Relaxed structures: LaYGa2O6

In LaYGa2O6, every Y atom was replaced by Sc, Lu or Bi. Each began in the structure of LaYGa2O6, and the atoms and the lattice relaxed within its symmetry.

LaScGa2O6 (P4/mmm), held on the lattice of LaYGa2O6, relaxed in PBE (VASP):
{"group": "P4/mmm", "cell": {"a": 3.877, "c": 7.75}, "sites": [["Ga", "2g", 0, 0, 0.2565], ["La", "1c", 0.5, 0.5, 0], ["O", "1a", 0, 0, 0], ["O", "1b", 0, 0, 0.5], ["O", "4i", 0, 0.5, 0.2605], ["Sc", "1d", 0.5, 0.5, 0.5]]}
